Eu3La3Al22 (Cm)

The starting structure is that of Nd3La3Al22 (Cm), with Nd replaced by Eu.

VASP relaxed the atoms and the lattice in PBE+U, with PBE PAW potentials (Al, La, Eu), a 520 eV cutoff, Gaussian smearing of 0.1 eV, U = 6 eV on Eu f and 6×6×2 k-points along the computed cell's own vectors. The spins are collinear and spin–orbit coupling is left out, so no moment has an orbital part. An atom's moment is the part within a sphere round it, so the atoms' moments needn't add up to the cell's. In a test, a search of spin orders like the one below ended with antiparallel spins for three in four known antiferromagnets, and with parallel ones for seven in eight ferromagnets.

Computing times, on virtual CPUs of a shared Intel Xeon server
Method | k-points | Work | Runs | Total CPU time
PBE+U (VASP) | 6×6×2 | 1 cell of 28 atoms, relaxed | 5 | 47 h
A total includes any relaxation, mostly from another method's geometry, and further runs for band edges, spin states, other properties or references, whose cells and meshes can differ.

The PBE+U formation energy is against the pure elements, each relaxed by the same method, and has no fitted corrections. In a test on known compounds, such values lay typically 0.05 eV per atom from measured enthalpies, and over 0.18 in one case of ten. It doesn't show whether the crystal is stable against other compounds.

The crystal is monoclinic (Cm). Its 28-atom cell in fractional coordinates:
a, b, c = 4.428, 8.601, 16.604 Å; α, β, γ = 103.41°, 90°, 104.91°
Al 0.353 0.7059 0.016
Al 0.8531 0.7062 0.5167
Al 0.1462 0.2923 0.4835
Al 0.6467 0.2934 0.9838
Al 0.4834 0.9669 0.147
Al 0.9843 0.9685 0.6473
Al 0.0159 0.0318 0.3531
Al 0.5164 0.0328 0.8533
Al 0.8564 0.7129 0.3571
Al 0.3562 0.7124 0.8557
Al 0.6432 0.2863 0.1436
Al 0.1443 0.2885 0.6436
Al 0.2498 0.4996 0.2501
Al 0.751 0.5019 0.7494
Al 0.2066 0.4131 0.0672
Al 0.7071 0.4142 0.5673
Al 0.2931 0.5862 0.4329
Al 0.7933 0.5865 0.9324
Al 0.4321 0.8642 0.2938
Al 0.9329 0.8659 0.7929
Al 0.067 0.1339 0.2065
Al 0.5684 0.1367 0.7067
La 0.658 0.316 0.3419
La 0.1578 0.3156 0.842
La 0.8417 0.6835 0.1584
Eu 0.3428 0.6855 0.6575
Eu 0.9998 0.9996 0.0001
Eu 0.4999 0.9997 0.5

Spin moments in μB, in the same order of atoms:
PBE+U: 0.00 −0.01 −0.01 0.00 0.00 −0.01 0.00 −0.01 0.00 −0.01 0.00 −0.01 0.00 0.00 0.00 −0.01 −0.01 0.00 0.00 −0.01 0.00 0.00 0.00 0.00 0.00 6.70 6.70 6.70

Net spin moment of the 28-atom cell: PBE+U gives 21.11 μB
Formation energy: PBE+U gives −0.320 eV/atom
Volume: PBE+U gives 21.19 Å³ per atom

In PBE+U the state given has parallel spins, and no gap or one of under 0.1 eV. Its spins started with sizes of 7 μB on Eu. The crystal was first relaxed from a start with parallel spins, and two other patterns of signs were then tried at that geometry. The first state is the one given. The nearest other had antiparallel spins that don't cancel, with a net moment of 7.04 μB for this cell, and lay within 1 meV per atom of Eu of it, above or below. So small a difference leaves the true order open. The relaxation kept the symmetry of the atoms and their starting spins. Any distortions of under 0.02 Å were then averaged out.